Relaxed structures: Cd4Se2STe

In Cd4Se2STe, a fraction x of the Cd atoms was replaced by Zn. Every composition used one cell of 8 atoms with 4 of these sites, and the atoms and the lattice relaxed.

ZnCd3Se2STe (Pm), relaxed in r2SCAN (VASP):
{"group": "Pm", "cell": {"a": 6.043, "b": 4.269, "c": 8.602, "beta": 90.34}, "sites": [["Cd", "1a", 0.9973, 0, 0.2307], ["Cd", "1b", 0.4741, 0.5, 0.9881], ["Cd", "1b", 0.536, 0.5, 0.5095], ["S", "1a", 0.2366, 0, 0.9858], ["Se", "1b", 0.7377, 0.5, 0.2373], ["Se", "1b", 0.7811, 0.5, 0.7658], ["Te", "1a", 0.237, 0, 0.5128], ["Zn", "1a", 0, 0, 0.77]]}

ZnCd3Se2STe (Pm), relaxed in PBE (VASP):
{"group": "Pm", "cell": {"a": 6.103, "b": 4.316, "c": 8.687, "beta": 90.29}, "sites": [["Cd", "1a", 0.9973, 0, 0.2311], ["Cd", "1b", 0.4754, 0.5, 0.9881], ["Cd", "1b", 0.5335, 0.5, 0.5085], ["S", "1a", 0.2376, 0, 0.9867], ["Se", "1b", 0.7386, 0.5, 0.2374], ["Se", "1b", 0.7801, 0.5, 0.7644], ["Te", "1a", 0.2368, 0, 0.5127], ["Zn", "1a", 0.0008, 0, 0.7712]]}

Zn2Cd2Se2STe (Pmm2), relaxed in PBE (VASP):
{"group": "Pmm2", "cell": {"a": 4.231, "b": 8.469, "c": 6.037}, "sites": [["Cd", "2g", 0, 0.2298, 0.0026], ["S", "1a", 0, 0, 0.724], ["Se", "2h", 0.5, 0.2389, 0.2732], ["Te", "1b", 0, 0.5, 0.731], ["Zn", "1c", 0.5, 0, 0.5218], ["Zn", "1d", 0.5, 0.5, 0.4715]]}

Zn3CdSe2STe (Pmm2), relaxed in PBE (VASP):
{"group": "Pmm2", "cell": {"a": 4.172, "b": 8.301, "c": 5.908}, "sites": [["Cd", "1c", 0.5, 0, 0.526], ["S", "1a", 0, 0, 0.7827], ["Se", "2h", 0.5, 0.2502, 0.2381], ["Te", "1b", 0, 0.5, 0.7413], ["Zn", "1d", 0.5, 0.5, 0.468], ["Zn", "2g", 0, 0.2376, 0.0029]]}

Zn4Se2STe (Pmm2), relaxed in PBE (VASP):
{"group": "Pmm2", "cell": {"a": 4.088, "b": 8.189, "c": 5.748}, "sites": [["S", "1a", 0, 0, 0.7501], ["Se", "2h", 0.5, 0.2371, 0.2507], ["Te", "1b", 0, 0.5, 0.7514], ["Zn", "1c", 0.5, 0, 0.5251], ["Zn", "1d", 0.5, 0.5, 0.4674], ["Zn", "2g", 0, 0.2285, 0.0023]]}
